Relaxed structures: Gd2O3

In Gd2O3, every Gd atom was replaced by Sc, V, Ga or In. Each began in the structure of Gd2O3, and the atoms and the lattice relaxed within its symmetry.

V2O3 (Ia-3), spin-polarized, relaxed in PBEsol:
{"group": "Ia-3", "cell": {"a": 9.284}, "sites": [["O", "48e", 0.1079, 0.1557, 0.6185], ["V", "8b", 0.25, 0.25, 0.25], ["V", "24d", 0, 0.25, 0.4658]]}

Ga2O3 (Ia-3), relaxed in PBEsol:
{"group": "Ia-3", "cell": {"a": 9.289}, "sites": [["Ga", "8b", 0.25, 0.25, 0.25], ["Ga", "24d", 0, 0.25, 0.4639], ["O", "48e", 0.1107, 0.158, 0.6152]]}

In2O3 (Ia-3), held on the lattice of Gd2O3, relaxed in PBEsol:
{"group": "Ia-3", "cell": {"a": 10.721}, "sites": [["In", "8b", 0.25, 0.25, 0.25], ["In", "24d", 0, 0.25, 0.4617], ["O", "48e", 0.1119, 0.1167, 0.3439]]}
